Crystal record: Cs4HFBr2 (P2/m)

This crystal was built from Rb4HClBr2 (P2/m) by replacing Cl by F, then replacing Rb by Cs.

The geometry is from r2SCAN (our DFT code, 500 eV cutoff) under symmetry constraints. Single-point runs followed with the hybrid HSE06 (VASP). Values from PBEsol (our DFT code) and the machine-learned potential SevenNet-0 follow a separate relaxation.

Computing times, on virtual CPUs of a shared AMD EPYC server
Method | k-points | One run
r2SCAN (our DFT code) | 4×6×4 | 72 s on 1 CPU
PBEsol (our DFT code) | 4×6×4 | 41 s on 1 CPU
r2SCAN+D3(BJ) (our DFT code) | 4×6×4 | 2.1 min on 2 CPUs
DD-RSH-CAM (our DFT code) | 2×3×2 | 75 s on 1 CPU
HSE06 (VASP) | 2×3×2 | not given
SevenNet-0 | n/a | under 1 s on 1 CPU
One run is the wall time to compute the 8-atom cell from scratch, at fixed geometry with those k-points, plus any analysis of its bands, orbitals and charges, which differs between methods. One run of DD-RSH-CAM (our DFT code) leaves out the run for its permittivity.

The formation energy's elemental references include the Br2 molecule.

Property | r2SCAN | HSE06 | PBEsol | SevenNet-0
Band gap (eV) | 3.65 | 4.31 | 3.15 | n/a
Formation energy (eV/atom) | −1.806 | n/a | −1.638 | −1.628
Volume per atom (Å³) | 38.12 | n/a | 36.45 | 41.20
Mean static permittivity | 7.2 | n/a | 8.4 | n/a
Bulk modulus (GPa) | n/a | n/a | 13 | 13
Harmonic-mean electron mass (m_e) | 0.658 | n/a | 0.634 | n/a

In r2SCAN the gap is indirect; the valence edge is mainly H s; the conduction edge is mainly Cs d and Cs s. The hybrid DD-RSH-CAM in our DFT code disagrees on the band gap, giving 6.14 eV.

At 0 K, r2SCAN finds no imaginary vibration at the zone centre, though SevenNet-0 finds a vibration that is very soft or unstable.

{"space_group": "P2/m (No. 10)", "abc_angstrom": [8.173, 4.722, 8.357], "angles": [90, 108.97, 90], "sites": [["H", "1a", 0, 0, 0], ["F", "1e", 0.5, 0.5, 0], ["Br", "1f", 0, 0.5, 0.5], ["Br", "1g", 0.5, 0, 0.5], ["Cs", "2m", 0.7279, 0, 0.2054], ["Cs", "2n", 0.245, 0.5, 0.2066]]}